Relaxed structures: InGa2AlAs4

In InGa2AlAs4, one Al atom in 4 was replaced by Be or Zn. All runs used one cell of 32 atoms, in which the atoms and the lattice relaxed.

InGa2AlAs4 (Amm2), relaxed in r2SCAN+D3(BJ):
{"group": "Amm2", "cell": {"a": 4.066, "b": 8.13, "c": 11.528}, "sites": [["Al", "2a", 0, 0, 0.4993], ["As", "2b", 0.5, 0, 0.3749], ["As", "2b", 0.5, 0, 0.8651], ["As", "4d", 0, 0.2393, 0.6299], ["Ga", "4e", 0.5, 0.25, 0.2498], ["In", "2a", 0, 0, 0.0013]]}

Be substituting for Al in InGa2AlAs4 (Amm2), 1 in 4, relaxed in r2SCAN:
{"group": "Cmm2", "cell": {"a": 8.112, "b": 16.285, "c": 11.501}, "sites": [["Al", "2b", 0, 0.5, 0.5044], ["Al", "4e", 0, 0.251, 0.0007], ["As", "4c", 0.25, 0.25, 0.1273], ["As", "4c", 0.25, 0.25, 0.635], ["As", "4d", 0.2371, 0, 0.6167], ["As", "4d", 0.25, 0.5, 0.1371], ["As", "4e", 0, 0.1119, 0.3789], ["As", "4e", 0, 0.1308, 0.8695], ["As", "4e", 0, 0.3703, 0.8677], ["As", "4e", 0, 0.3804, 0.3715], ["Be", "2a", 0, 0, 0.5005], ["Ga", "8f", 0.2453, 0.1251, 0.2543], ["Ga", "8f", 0.2488, 0.122, 0.7455], ["In", "2a", 0, 0, 0.9978], ["In", "2b", 0, 0.5, 0.9978], ["In", "4e", 0, 0.2475, 0.4957]]}

Be substituting for Al in InGa2AlAs4 (Amm2), 1 in 4, relaxed in PBEsol:
{"group": "Cmm2", "cell": {"a": 8.095, "b": 16.244, "c": 11.467}, "sites": [["Al", "2b", 0, 0.5, 0.5049], ["Al", "4e", 0, 0.2513, 0.0009], ["As", "4c", 0.25, 0.25, 0.1278], ["As", "4c", 0.25, 0.25, 0.6349], ["As", "4d", 0.2353, 0, 0.6157], ["As", "4d", 0.2499, 0.5, 0.1372], ["As", "4e", 0, 0.1111, 0.3799], ["As", "4e", 0, 0.1308, 0.8693], ["As", "4e", 0, 0.3705, 0.867], ["As", "4e", 0, 0.3804, 0.3714], ["Be", "2a", 0, 0, 0.501], ["Ga", "8f", 0.2447, 0.1252, 0.2547], ["Ga", "8f", 0.2486, 0.1217, 0.7452], ["In", "2a", 0, 0, 0.9978], ["In", "2b", 0, 0.5, 0.9978], ["In", "4e", 0, 0.2474, 0.4955]]}

Be substituting for Al in InGa2AlAs4 (Amm2), 1 in 4, relaxed in r2SCAN+D3(BJ):
{"group": "Cmm2", "cell": {"a": 8.071, "b": 16.207, "c": 11.444}, "sites": [["Al", "2b", 0, 0.5, 0.5045], ["Al", "4e", 0, 0.2511, 0.0008], ["As", "4c", 0.25, 0.25, 0.1274], ["As", "4c", 0.25, 0.25, 0.6351], ["As", "4d", 0.2367, 0, 0.6165], ["As", "4d", 0.25, 0.5, 0.1373], ["As", "4e", 0, 0.1117, 0.3791], ["As", "4e", 0, 0.1309, 0.8694], ["As", "4e", 0, 0.3703, 0.8675], ["As", "4e", 0, 0.3805, 0.3714], ["Be", "2a", 0, 0, 0.5007], ["Ga", "8f", 0.2451, 0.1252, 0.2544], ["Ga", "8f", 0.2488, 0.1219, 0.7454], ["In", "2a", 0, 0, 0.9977], ["In", "2b", 0, 0.5, 0.9977], ["In", "4e", 0, 0.2475, 0.4956]]}

Zn substituting for Al in InGa2AlAs4 (Amm2), 1 in 4, relaxed in r2SCAN:
{"group": "Cmm2", "cell": {"a": 8.149, "b": 16.345, "c": 11.576}, "sites": [["Al", "2b", 0, 0.5, 0.5037], ["Al", "4e", 0, 0.2493, 0.0005], ["As", "4c", 0.25, 0.25, 0.1245], ["As", "4c", 0.25, 0.25, 0.6353], ["As", "4d", 0.2488, 0, 0.6247], ["As", "4d", 0.2498, 0, 0.1364], ["As", "4e", 0, 0.1185, 0.3709], ["As", "4e", 0, 0.1302, 0.8694], ["As", "4e", 0, 0.3691, 0.8713], ["As", "4e", 0, 0.3811, 0.3704], ["Ga", "8f", 0.2478, 0.126, 0.251], ["Ga", "8f", 0.2486, 0.3767, 0.7487], ["In", "2a", 0, 0, 0.9981], ["In", "2b", 0, 0.5, 0.9986], ["In", "4e", 0, 0.2493, 0.4963], ["Zn", "2a", 0, 0, 0.5019]]}

Zn substituting for Al in InGa2AlAs4 (Amm2), 1 in 4, relaxed in PBEsol:
{"group": "Cmm2", "cell": {"a": 8.134, "b": 16.309, "c": 11.542}, "sites": [["Al", "2b", 0, 0.5, 0.5042], ["Al", "4e", 0, 0.2493, 0.0007], ["As", "4c", 0.25, 0.25, 0.1249], ["As", "4c", 0.25, 0.25, 0.635], ["As", "4d", 0.2475, 0, 0.6242], ["As", "4d", 0.2498, 0, 0.1364], ["As", "4e", 0, 0.118, 0.3717], ["As", "4e", 0, 0.1301, 0.8691], ["As", "4e", 0, 0.3693, 0.871], ["As", "4e", 0, 0.3812, 0.3703], ["Ga", "8f", 0.2475, 0.1261, 0.2513], ["Ga", "8f", 0.2486, 0.3768, 0.7485], ["In", "2a", 0, 0, 0.998], ["In", "2b", 0, 0.5, 0.9986], ["In", "4e", 0, 0.2494, 0.496], ["Zn", "2a", 0, 0, 0.5022]]}

Zn substituting for Al in InGa2AlAs4 (Amm2), 1 in 4, relaxed in r2SCAN+D3(BJ):
{"group": "Cmm2", "cell": {"a": 8.108, "b": 16.265, "c": 11.521}, "sites": [["Al", "2b", 0, 0.5, 0.5037], ["Al", "4e", 0, 0.2493, 0.0007], ["As", "4c", 0.25, 0.25, 0.1246], ["As", "4c", 0.25, 0.25, 0.6353], ["As", "4d", 0.2486, 0, 0.6247], ["As", "4d", 0.2498, 0, 0.1365], ["As", "4e", 0, 0.1183, 0.3708], ["As", "4e", 0, 0.1303, 0.8694], ["As", "4e", 0, 0.369, 0.8714], ["As", "4e", 0, 0.3812, 0.3702], ["Ga", "8f", 0.2478, 0.1261, 0.251], ["Ga", "8f", 0.2486, 0.3767, 0.7487], ["In", "2a", 0, 0, 0.9981], ["In", "2b", 0, 0.5, 0.9986], ["In", "4e", 0, 0.2493, 0.496], ["Zn", "2a", 0, 0, 0.5019]]}
